Relaxed structures: Ta2Nb2TeSe7

In a sheet of Ta2Nb2TeSe7, a fraction x of the Nb atoms was replaced by V. Every composition used one cell of 12 atoms with 2 of these sites, and the atoms and the in-plane lattice relaxed.

A sheet of Ta2NbVTeSe7, spin-polarized, relaxed in PBEsol (GPAW):
12
Lattice="6.858 0 0 -3.429 5.9492 0 0 0 16.5524" pbc="T T F"
Te 3.429 4.017 6.528
Se 0 3.97 6.729
Se 1.678 0.969 6.777
Se 5.18 0.969 6.777
V 0 0.032 8.391
Ta -1.686 2.958 8.409
Ta 1.686 2.958 8.409
Nb 0 5.947 8.4
Se 0 1.927 10.029
Se -1.772 4.977 9.996
Se 1.772 4.977 9.996
Se 3.429 1.994 10.059

A sheet of Ta2V2TeSe7, spin-polarized, relaxed in PBEsol (GPAW):
12
Lattice="6.8072 0 0 -3.4036 5.9054 0 0 0 16.518" pbc="T T F"
Te 3.404 3.993 6.501
Se 0 3.993 6.749
Se 1.711 0.933 6.794
Se 5.096 0.933 6.794
V 0 0.033 8.377
Ta -1.676 2.936 8.393
Ta 1.676 2.936 8.393
V 0 5.905 8.379
Se -1.712 4.969 9.939
Se 1.712 4.969 9.939
Se 0 1.91 10.024
Se 3.404 1.923 10.002
